Computed properties of Cs2N3I (P4/mbm)

Cs2N3I was derived from Rb2N3I (P4/mbm) by replacing Rb by Cs.

HSE06: hybrid DFT (VASP), gave the structure
r2SCAN: meta-GGA DFT (VASP), relaxed for itself
SevenNet-l3i5: machine-learned potential, relaxed for itself
revM06: hybrid DFT (VASP), at the HSE06 geometry

Computing times, on virtual CPUs of a shared Intel Xeon server
Method | k-points | One run
HSE06 (VASP) | 3×3×2 | 5.2 min on 12 CPUs
r2SCAN (VASP) | 4×4×3 | 3.6 min on 2 CPUs
revM06 (VASP) | 2×2×2 | 3.4 min on 4 CPUs
HSE06+BSE (VASP) | 4×4×3 | 29 min on 16 CPUs
SevenNet-l3i5 | n/a | under 1 s on 1 CPU
One run is the wall time to compute the 12-atom cell from scratch, at fixed geometry with those k-points, plus any analysis of its bands, orbitals and charges, which differs between methods. Semilocal runs correct the energies, forces and stresses of HSE06 (VASP) for a coarse k-mesh, and a single run's time leaves them out. The time of a method with +BSE in its name includes its semilocal bands and screening, but not the run whose gap it borrows.

Spin-orbit coupling is left out of the properties listed below, though the crystal holds I. The formation energy's elemental references include the I2 molecule. revM06 is a global hybrid meta-GGA of the Minnesota family, with many parameters that were fitted to molecules. revM06 typically makes a semiconductor's gap 1.3 eV too wide. The HSE06 k-mesh is coarse, which can put its gap about 0.05 eV off.

Property | Method and value
Band gap (eV) | HSE06 gives 5.25, r2SCAN gives 4.63, revM06 gives 6.57
Formation energy (eV/atom) | HSE06 gives −0.655, r2SCAN gives −0.800, SevenNet-l3i5 gives −0.704
Volume per atom (Å³) | HSE06 gives 31.35, r2SCAN gives 30.54, SevenNet-l3i5 gives 31.74
Bulk modulus (GPa) | SevenNet-l3i5 gives 14
Harmonic-mean electron mass (m_e) | r2SCAN gives 0.648
Shear modulus (GPa) | SevenNet-l3i5 gives 6
Debye temperature from elasticity (K) | SevenNet-l3i5 gives 136
Highest TO phonon at Γ (cm⁻¹) | r2SCAN gives 2170, SevenNet-l3i5 gives 2153

In HSE06 the gap is nearly direct. TASK in the program GPAW has no result, as it didn't converge within the allowed steps. Excitons were added by the Bethe-Salpeter equation (HSE06+BSE, in VASP), on PBEsol bands moved rigidly to the gap of HSE06. In tests, such excitons' binding energies lay up to 35% above those of published calculations. The ions are held still. In a polar crystal their screening weakens the real binding, at times severalfold if it is well under 1 eV. The equation's k-mesh and limited bands can put its refractive index 5% off, or 10% near the absorption edge. HSE06's gap is often 1 to 3 eV too narrow in a wide-gap crystal, and about 1 eV in a thin film, which puts the excitons too low by as much, and an index up to 15% too high. In HSE06+BSE, the lowest direct exciton's binding energy is 2.53 eV and the mean refractive index at 589 nm is 1.84. The binding energy counts from the smallest direct gap, and that exciton is dark or weak.

At 0 K, PBEsol in the program VASP finds no imaginary vibration at the zone centre.

Tetragonal, P4/mbm (No. 127), with a = 6.610 Å, c = 8.608 Å
N 2c (0, 1/2, 1/2), 4h (0.374, 0.126, 1/2)
Cs 4e (0, 0, 0.261)
I 2d (0, 1/2, 0)

Cs has 4 I at 4.00 and 4 N at 3.32 Å.